Relaxed structures: W2B

Films of W2B with (101) faces were cut to different thicknesses. Each has the bulk's composition, and bare surfaces. The in-plane lattice was held at the bulk's, and all atoms relaxed.

The (101) surface of W2B (I4/mcm), 3.6 Å film, relaxed in r2SCAN (VASP):
6
Lattice="4.6003 0.001 0 -1.2355 4.4313 0 0 0 15.3797" pbc="T T F"
W 1.813 3.371 6.636
B -0.453 3.869 6.897
W 4.048 1.585 7.164
W 1.789 0.971 8.216
B 0.454 3.117 8.483
W 2.789 3.616 8.743

The (101) surface of W2B (I4/mcm), 5.4 Å film, relaxed in r2SCAN (VASP):
9
Lattice="4.6003 0.001 0 -1.2355 4.4313 0 0 0 17.1819" pbc="T T F"
W 1.788 3.379 6.684
B -0.589 3.878 6.836
W 4.097 1.595 7.137
W 1.803 0.935 8.192
B 0.603 3.003 8.591
W 2.889 3.604 8.99
W 4.144 1.559 10.045
B 1.767 2.089 10.346
W 0.647 4.246 10.498

The (101) surface of W2B (I4/mcm), 7.2 Å film, relaxed in r2SCAN (VASP):
12
Lattice="4.6003 0.001 0 -1.2355 4.4313 0 0 0 18.9841" pbc="T T F"
W 1.733 3.386 6.703
B -0.654 3.948 6.733
W 4.139 1.644 7.093
W 1.822 0.91 8.206
B 0.666 2.971 8.711
W 2.938 3.587 8.906
W 4.136 1.523 10.078
B 1.808 2.138 10.273
W 0.652 4.199 10.779
W 2.935 3.466 11.891
B 3.128 1.16 12.251
W 0.741 1.722 12.281

The (101) surface of W2B (I4/mcm), 9.0 Å film, relaxed in r2SCAN (VASP):
15
Lattice="4.6003 0.001 0 -1.2355 4.4313 0 0 0 20.7863" pbc="T T F"
W 1.751 3.374 6.684
B -0.637 3.945 6.748
W 4.132 1.63 7.104
W 1.822 0.914 8.218
B 0.65 2.971 8.658
W 2.918 3.573 8.904
W 4.153 1.514 10.093
B 1.84 2.066 10.393
W 0.687 4.145 10.693
W 3.003 3.509 11.882
B 3.033 1.162 12.128
W 0.736 1.738 12.568
W 0.805 4.156 13.682
B 4.317 0.185 14.038
W 3.125 2.331 14.102
